Fe3SO6 (R3)

The starting structure is that of Ni3TeO6 (R3), with Ni replaced by Fe and Te replaced by S.

Method
Structure relaxed by r2SCAN in the program VASP. Relaxed separately: PBEsol (GPAW) and the machine-learned potential SevenNet-0.

Computing times, on virtual CPUs of a shared Intel Xeon server
Method | k-points | One run
r2SCAN (VASP) | 8×8×8 | not given
r2SCAN (GPAW) | 8×8×8 | 19 min on 8 CPUs
PBEsol (GPAW) | 8×8×8 | 5.8 min on 8 CPUs
rSCAN (VASP) | 8×8×8 | not given
HSEsol (VASP) | 4×4×4 | not given
SevenNet-0 | n/a | under 1 s on 1 CPU
One run is the wall time to compute the 10-atom cell from scratch, at fixed geometry with those k-points, plus any analysis of its bands, orbitals and charges, which differs between methods.

A machine-learned potential finds that this structure, once disturbed, distorts and gains at least 91 meV per atom. The formation energy's elemental references include the S8 molecule. The density of states is a broadened average over interpolated bands, and can be 20% or more from the value at the Fermi level itself. Bulk Fe3SO6 was computed with one antiparallel order, which can lower its symmetry. At its relaxed geometry under PBEsol, the parallel order ends about 290 meV per magnetic atom higher, and no other order was tried. A review of the runs doubts the spin moment per atom from rSCAN (VASP), as the smearing may have much effect on the result.

Structure
data_Fe3SO6
_symmetry_space_group_name_H-M 'R3'
_symmetry_Int_Tables_number 146
_cell_length_a 5.244
_cell_length_b 5.244
_cell_length_c 15.04
_cell_angle_alpha 90
_cell_angle_beta 90
_cell_angle_gamma 120
loop_
_atom_site_label
_atom_site_fract_x
_atom_site_fract_y
_atom_site_fract_z
O1 0.2667 0.2981 0.1247
O2 0.0554 0.4059 0.2926
S1 0 0 0.6728
Fe1 0 0 0.0268
Fe2 0 0 0.2006
Fe3 0 0 0.4795

Properties
Method | Formation energy (eV/atom) | Spin moment per atom (μB) | Volume per atom (Å³) | Density of states at E_F (states/eV per atom)
r2SCAN | −1.240 | 0.40 | 11.94 | 0.51
PBEsol | −0.956 | 0.40 | 11.68 | 0.73
SevenNet-0 | n/a | n/a | 13.11 | n/a

It has no band gap in r2SCAN, and the states at the Fermi level are mainly Fe d.

Stability
At 0 K, SevenNet-0 finds it unstable, with imaginary vibration at the zone centre (down to 25i cm⁻¹).